Crystal record: La2Au4CuGa3 (P-4m2)

The starting structure is a calculated one from the Alexandria database (agm004528575).

Method
r2SCAN: meta-GGA DFT (our DFT code), gave the structure
PBEsol: plane-wave DFT (our DFT code), relaxed for itself
PET-OMAD-S: machine-learned potential, relaxed for itself
HISS: hybrid DFT (our DFT code), relaxed for itself

Computing times, on virtual CPUs of a shared AMD EPYC server
Method | k-points | One run
r2SCAN (our DFT code) | 7×7×3 | 61 s on 1 CPU
r2SCAN (VASP) | 7×7×3 | not given
PBEsol (our DFT code) | 7×7×3 | 40 s on 1 CPU
rSCAN (GPAW) | 7×7×3 | not given
v2-sregTM (VASP) | 7×7×3 | not given
HISS (our DFT code) | 7×7×3 | 73 s on 6 CPUs
HSE06 (our DFT code) | 7×7×3 | 65 s on 6 CPUs
PET-OMAD-S | n/a | under 1 s on 1 CPU
One run is the wall time to compute the 10-atom cell from scratch, at fixed geometry with those k-points, plus any analysis of its bands, orbitals and charges, which differs between methods.

HISS tends to make a metal's bands too wide and its moments too large, so a GGA is often nearer to measurement. HISS is a doubly range-separated hybrid on PBE, with exact exchange only at middle range. The density of states is a broadened average over interpolated bands, and can be 20% or more from the value at the Fermi level itself.

Structure
data_La2Au4CuGa3
_symmetry_space_group_name_H-M 'P-4m2'
_symmetry_Int_Tables_number 115
_cell_length_a 4.486
_cell_length_b 4.486
_cell_length_c 10.218
_cell_angle_alpha 90
_cell_angle_beta 90
_cell_angle_gamma 90
loop_
_atom_site_label
_atom_site_fract_x
_atom_site_fract_y
_atom_site_fract_z
Cu1 0 0 0
Ga1 0.5 0.5 0
Ga2 0.5 0 0.369
La1 0 0.5 0.2405
Au1 0.5 0.5 0.5
Au2 0 0 0.5
Au3 0.5 0 0.1233

Properties
Method | Formation energy (eV/atom) | Bulk modulus (GPa) | Density of states within 0.4 eV of E_F (states/eV per atom) | Shear modulus (GPa)
r2SCAN | −0.679 | n/a | 0.52 | n/a
PBEsol | −0.630 | 107 | 0.56 | n/a
PET-OMAD-S | −0.609 | 98 | n/a | 12
HISS | n/a | 101 | 0.41 | 25

Stability
At 0 K, PBEsol finds no imaginary vibration at the zone centre, though PET-OMAD-S finds it unstable, with imaginary vibration in a supercell of 40 atoms (down to 26i cm⁻¹).